Relaxed structures: ScAuSn

In ScAuSn, one Sn atom in 8 was replaced by As, Sb or Bi. All runs used one cell of 24 atoms, in which the atoms and the lattice relaxed.

As substituting for Sn in ScAuSn (F-43m), 1 in 8, relaxed in PBEsol (GPAW):
{"group": "F-43m", "cell": {"a": 12.803}, "sites": [["As", "4a", 0, 0, 0], ["Au", "16e", 0.1245, 0.1245, 0.6245], ["Au", "16e", 0.1252, 0.1252, 0.1252], ["Sc", "4c", 0.25, 0.25, 0.25], ["Sc", "4d", 0.25, 0.25, 0.75], ["Sc", "24f", 0, 0, 0.2488], ["Sn", "4b", 0, 0, 0.5], ["Sn", "24g", 0.0014, 0.25, 0.75]]}
